Relaxed structures: Cd4Zn4Se7Te

One point defect at a time was put into Cd4Zn4Se7Te: Se vacancy (site 5 of 7); Te-on-Cd antisite (site 2 of 4). The perfect cell has 32 atoms. Its lattice was held, and the atoms relaxed.

Cd4Zn4Se7Te (Pm), relaxed in HSE06:
{"group": "Pm", "cell": {"a": 7.309, "b": 4.225, "c": 14.066, "beta": 100.02}, "sites": [["Cd", "1a", 0.0012, 0, 0.0049], ["Cd", "1a", 0.4978, 0, 0.491], ["Cd", "1b", 0.5003, 0.5, 0.002], ["Cd", "1b", 0.9996, 0.5, 0.5022], ["Se", "1a", 0.0651, 0, 0.1955], ["Se", "1a", 0.308, 0, 0.9316], ["Se", "1a", 0.813, 0, 0.4265], ["Se", "1b", 0.066, 0.5, 0.6954], ["Se", "1b", 0.304, 0.5, 0.4247], ["Se", "1b", 0.5649, 0.5, 0.1947], ["Se", "1b", 0.813, 0.5, 0.9334], ["Te", "1a", 0.564, 0, 0.693], ["Zn", "1a", 0.2388, 0, 0.7539], ["Zn", "1a", 0.7502, 0, 0.2482], ["Zn", "1b", 0.2483, 0.5, 0.2474], ["Zn", "1b", 0.7657, 0.5, 0.7557]]}

Cd4Zn4Se7Te (Pm), relaxed in PBEsol:
{"group": "Pm", "cell": {"a": 7.222, "b": 4.176, "c": 13.921, "beta": 100.03}, "sites": [["Cd", "1a", 0.0014, 0, 0.0055], ["Cd", "1a", 0.498, 0, 0.4912], ["Cd", "1b", 0.5004, 0.5, 0.0025], ["Cd", "1b", 0.9997, 0.5, 0.503], ["Se", "1a", 0.0654, 0, 0.196], ["Se", "1a", 0.3078, 0, 0.931], ["Se", "1a", 0.8132, 0, 0.4259], ["Se", "1b", 0.0664, 0.5, 0.6959], ["Se", "1b", 0.3034, 0.5, 0.4241], ["Se", "1b", 0.5651, 0.5, 0.1952], ["Se", "1b", 0.8128, 0.5, 0.9328], ["Te", "1a", 0.564, 0, 0.6931], ["Zn", "1a", 0.2388, 0, 0.7536], ["Zn", "1a", 0.75, 0, 0.2478], ["Zn", "1b", 0.2482, 0.5, 0.2469], ["Zn", "1b", 0.7656, 0.5, 0.7555]]}

Cd4Zn4Se7Te (Pm), relaxed in r2SCAN+D3(BJ)-ATM:
{"group": "Pm", "cell": {"a": 7.241, "b": 4.187, "c": 13.983, "beta": 100.01}, "sites": [["Cd", "1a", 0.0014, 0, 0.0055], ["Cd", "1a", 0.498, 0, 0.4908], ["Cd", "1b", 0.5004, 0.5, 0.0028], ["Cd", "1b", 0.9998, 0.5, 0.5035], ["Se", "1a", 0.0654, 0, 0.1959], ["Se", "1a", 0.3077, 0, 0.9307], ["Se", "1a", 0.8135, 0, 0.4256], ["Se", "1b", 0.0664, 0.5, 0.6963], ["Se", "1b", 0.3029, 0.5, 0.4236], ["Se", "1b", 0.5652, 0.5, 0.1954], ["Se", "1b", 0.8125, 0.5, 0.9325], ["Te", "1a", 0.5639, 0, 0.6929], ["Zn", "1a", 0.239, 0, 0.7538], ["Zn", "1a", 0.7504, 0, 0.248], ["Zn", "1b", 0.2481, 0.5, 0.247], ["Zn", "1b", 0.7654, 0.5, 0.7557]]}

A neutral Se vacancy (site 5 of 7) in Cd4Zn4Se7Te (Pm), 32-atom cell, relaxed in HSE06:
31
Lattice="-7.3094 4.2248 0.0031 -7.3094 -4.2248 0.0031 4.8672 0 13.8493" pbc="T T T"
Se -3.662 -2.112 2.697
Se -7.334 -0.032 2.657
Se -0.024 0.032 2.654
Se -3.631 2.112 2.678
Zn -6.112 2.112 3.282
Zn -6.106 -2.112 3.437
Zn -9.74 0.007 3.444
Zn -2.431 -0.007 3.441
Se -6.105 2.112 5.804
Se -6.114 -2.112 5.921
Se -9.716 0.002 5.941
Se -2.406 -0.002 5.938
Cd -4.876 0.024 6.809
Cd -4.876 4.201 6.809
Cd -8.486 2.112 6.925
Cd -1.224 2.112 6.974
Se -1.122 -2.112 9.648
Te 2.434 -0.051 9.657
Te -4.876 0.051 9.66
Se -1.205 2.112 9.67
Zn -3.508 -2.112 9.969
Zn -7.41 -0.054 10.594
Zn -0.1 0.054 10.591
Zn -3.488 2.112 10.659
Se -7.407 -0.049 13.025
Se -0.097 0.049 13.022
Se -3.555 2.112 13.083
Cd -2.739 -3.743 13.832
Cd -5.721 -2.112 13.837
Cd -2.739 -0.482 13.832
Cd -6.093 2.112 13.819

A neutral Se vacancy (site 5 of 7) in Cd4Zn4Se7Te (Pm), 32-atom cell, relaxed in PBEsol:
31
Lattice="-7.2217 4.1764 0.0046 -7.2217 -4.1764 0.0046 4.8059 0 13.7049" pbc="T T T"
Se -7.249 -0.035 2.619
Se -0.028 0.035 2.614
Se -3.585 2.088 2.641
Se -3.62 -2.088 2.665
Zn -6.04 2.088 3.227
Zn -6.032 -2.088 3.394
Zn -9.627 0.008 3.404
Zn -2.406 -0.008 3.399
Se -6.038 2.088 5.723
Se -6.045 -2.088 5.85
Se -9.6 0.004 5.872
Se -2.379 -0.004 5.867
Cd -4.822 0.026 6.751
Cd -4.822 4.151 6.751
Cd -8.386 2.088 6.876
Cd -1.214 2.088 6.912
Se -1.099 -2.088 9.567
Te 2.398 -0.057 9.569
Te -4.824 0.057 9.574
Se -1.191 2.088 9.577
Zn -3.467 -2.088 9.881
Zn -7.323 -0.054 10.499
Zn -0.101 0.054 10.494
Zn -3.447 2.088 10.557
Se -7.331 -0.067 12.908
Se -0.109 0.067 12.904
Se -3.502 2.088 12.961
Cd -2.729 -3.673 13.673
Cd -5.582 -2.088 13.678
Cd -2.729 -0.504 13.673
Cd -6.029 2.088 13.665

A neutral Se vacancy (site 5 of 7) in Cd4Zn4Se7Te (Pm), 32-atom cell, relaxed in r2SCAN:
31
Lattice="-7.2742 4.2061 0.0042 -7.2742 -4.2061 0.0042 4.8416 0 13.8189" pbc="T T T"
Se -7.3 -0.034 2.646
Se -0.026 0.034 2.642
Se -3.645 -2.103 2.696
Se -3.613 2.103 2.668
Zn -6.083 2.103 3.258
Zn -6.078 -2.103 3.426
Zn -9.694 0.006 3.436
Zn -2.42 -0.006 3.431
Se -6.08 2.103 5.769
Se -6.089 -2.103 5.896
Se -9.668 0.003 5.919
Se -2.394 -0.003 5.915
Cd -4.856 0.026 6.798
Cd -4.856 4.18 6.798
Cd -8.443 2.103 6.926
Cd -1.222 2.103 6.972
Se -1.115 -2.103 9.648
Te 2.419 -0.051 9.648
Te -4.855 0.051 9.652
Se -1.201 2.103 9.663
Zn -3.491 -2.103 9.935
Zn -7.377 -0.057 10.589
Zn -0.102 0.057 10.585
Zn -3.473 2.103 10.647
Se -7.38 -0.063 13.006
Se -0.106 0.063 13.002
Se -3.533 2.103 13.059
Cd -2.748 -3.7 13.79
Cd -5.629 -2.103 13.795
Cd -2.748 -0.506 13.79
Cd -6.072 2.103 13.789

A neutral Se vacancy (site 5 of 7) in Cd4Zn4Se7Te (Pm), 32-atom cell, relaxed in r2SCAN+D3(BJ)-ATM:
31
Lattice="-7.2412 4.1873 0.0045 -7.2412 -4.1873 0.0045 4.8191 0 13.7669" pbc="T T T"
Se -7.268 -0.035 2.627
Se -0.027 0.035 2.622
Se -3.595 2.094 2.649
Se -3.629 -2.094 2.688
Zn -6.055 2.094 3.232
Zn -6.051 -2.094 3.41
Zn -9.65 0.005 3.421
Zn -2.409 -0.005 3.416
Se -6.054 2.094 5.738
Se -6.064 -2.094 5.872
Se -9.623 0.004 5.896
Se -2.382 -0.004 5.891
Cd -4.836 0.028 6.776
Cd -4.836 4.16 6.776
Cd -8.403 2.094 6.908
Cd -1.218 2.094 6.951
Se -1.106 -2.094 9.619
Te 2.407 -0.052 9.616
Te -4.834 0.052 9.62
Se -1.195 2.094 9.628
Zn -3.475 -2.094 9.918
Zn -7.343 -0.056 10.555
Zn -0.102 0.056 10.55
Zn -3.457 2.094 10.612
Se -7.351 -0.069 12.965
Se -0.109 0.069 12.961
Se -3.515 2.094 13.017
Cd -2.743 -3.675 13.727
Cd -5.585 -2.094 13.732
Cd -2.743 -0.512 13.727
Cd -6.049 2.094 13.741

A neutral Te-on-Cd antisite (site 2 of 4) in Cd4Zn4Se7Te (Pm), 32-atom cell, relaxed in HSE06:
32
Lattice="-7.3094 4.2248 0.0031 -7.3094 -4.2248 0.0031 4.8672 0 13.8493" pbc="T T T"
Cd -7.178 0 0.091
Te -0.853 0 0.409
Se -3.649 -2.128 2.653
Se -7.287 0 2.716
Se -3.649 2.128 2.653
Se 0.01 0 3.048
Zn -9.755 0 3.432
Zn -2.491 0 3.43
Zn -6.026 -2.07 3.472
Zn -6.026 2.07 3.472
Se -6.08 -2.103 5.918
Se -9.676 0 5.89
Se -2.433 0 5.907
Se -6.08 2.103 5.918
Cd -12.127 0 6.797
Cd -1.208 -2.091 6.915
Cd -4.851 0 6.86
Cd -1.208 2.091 6.915
Se -1.089 -2.126 9.579
Te -4.732 0 9.624
Te 2.507 0 9.589
Se -1.089 2.126 9.579
Zn -3.407 -2.147 10.383
Zn -0.05 0 10.413
Zn -3.407 2.147 10.383
Zn -7.237 0 10.457
Se -7.551 0 12.814
Se -3.743 -1.971 12.857
Se 0.05 0 12.868
Se -3.743 1.971 12.857
Cd -6.242 -1.968 13.815
Cd -6.242 1.968 13.815

A neutral Te-on-Cd antisite (site 2 of 4) in Cd4Zn4Se7Te (Pm), 32-atom cell, relaxed in PBEsol:
32
Lattice="-7.2217 4.1764 0.0046 -7.2217 -4.1764 0.0046 4.8059 0 13.7049" pbc="T T T"
Cd -7.076 0 0.103
Te -0.876 0 0.479
Se -3.601 -2.119 2.605
Se -3.601 2.119 2.605
Se -7.187 0 2.706
Se 0.049 0 3.086
Zn -2.453 0 3.291
Zn -5.929 -2.035 3.444
Zn -9.63 0 3.394
Zn -5.929 2.035 3.444
Se -9.544 0 5.821
Se -2.423 0 5.777
Se -6.001 -2.074 5.867
Se -6.001 2.074 5.867
Cd -11.966 0 6.733
Cd -1.205 -2.041 6.832
Cd -4.778 0 6.825
Cd -1.205 2.041 6.832
Se -1.067 -2.101 9.472
Te 2.481 0 9.498
Se -1.067 2.101 9.472
Te -4.661 0 9.568
Zn -3.35 -2.134 10.297
Zn -7.151 0 10.34
Zn -0.049 0 10.302
Zn -3.35 2.134 10.297
Se -3.72 -1.929 12.732
Se -7.598 0 12.663
Se 0.066 0 12.727
Se -3.72 1.929 12.732
Cd -6.206 -1.902 13.655
Cd -6.206 1.902 13.655

A neutral Te-on-Cd antisite (site 2 of 4) in Cd4Zn4Se7Te (Pm), 32-atom cell, relaxed in r2SCAN:
32
Lattice="-7.2742 4.2061 0.0042 -7.2742 -4.2061 0.0042 4.8416 0 13.8189" pbc="T T T"
Cd -7.129 0 0.101
Te -0.865 0 0.431
Se -3.635 -2.123 2.65
Se -7.251 0 2.721
Se -3.635 2.123 2.65
Se 0.018 0 3.067
Zn -9.71 0 3.425
Zn -2.481 0 3.402
Zn -5.995 -2.059 3.468
Zn -5.995 2.059 3.468
Se -6.056 -2.095 5.9
Se -9.623 0 5.865
Se -2.436 0 5.87
Se -6.056 2.095 5.9
Cd -12.063 0 6.786
Cd -1.212 -2.072 6.906
Cd -4.837 0 6.854
Cd -1.212 2.072 6.906
Se -1.077 -2.115 9.563
Te -4.699 0 9.613
Te 2.505 0 9.573
Se -1.077 2.115 9.563
Zn -3.381 -2.139 10.37
Zn -7.194 0 10.429
Zn -0.042 0 10.388
Zn -3.381 2.139 10.37
Se -3.728 -1.946 12.82
Se -7.555 0 12.767
Se 0.058 0 12.826
Se -3.728 1.946 12.82
Cd -6.224 -1.944 13.786
Cd -6.224 1.944 13.786

A neutral Te-on-Cd antisite (site 2 of 4) in Cd4Zn4Se7Te (Pm), 32-atom cell, relaxed in r2SCAN+D3(BJ)-ATM:
32
Lattice="-7.2412 4.1873 0.0045 -7.2412 -4.1873 0.0045 4.8191 0 13.7669" pbc="T T T"
Cd -7.091 0 0.103
Te -0.869 0 0.445
Se -3.619 -2.117 2.635
Se -3.619 2.117 2.635
Se -7.217 0 2.713
Se 0.024 0 3.069
Zn -9.664 0 3.409
Zn -2.471 0 3.372
Zn -5.965 -2.048 3.455
Zn -5.965 2.048 3.455
Se -9.575 0 5.84
Se -2.434 0 5.837
Se -6.029 -2.085 5.88
Se -6.029 2.085 5.88
Cd -12.005 0 6.761
Cd -4.818 0 6.84
Cd -1.211 -2.057 6.879
Cd -1.211 2.057 6.879
Se -1.065 -2.106 9.523
Te 2.498 0 9.537
Se -1.065 2.106 9.523
Te -4.668 0 9.587
Zn -3.356 -2.134 10.338
Zn -0.037 0 10.347
Zn -3.356 2.134 10.338
Zn -7.156 0 10.384
Se -7.555 0 12.71
Se -3.716 -1.936 12.777
Se 0.064 0 12.776
Se -3.716 1.936 12.777
Cd -6.208 -1.923 13.733
Cd -6.208 1.923 13.733
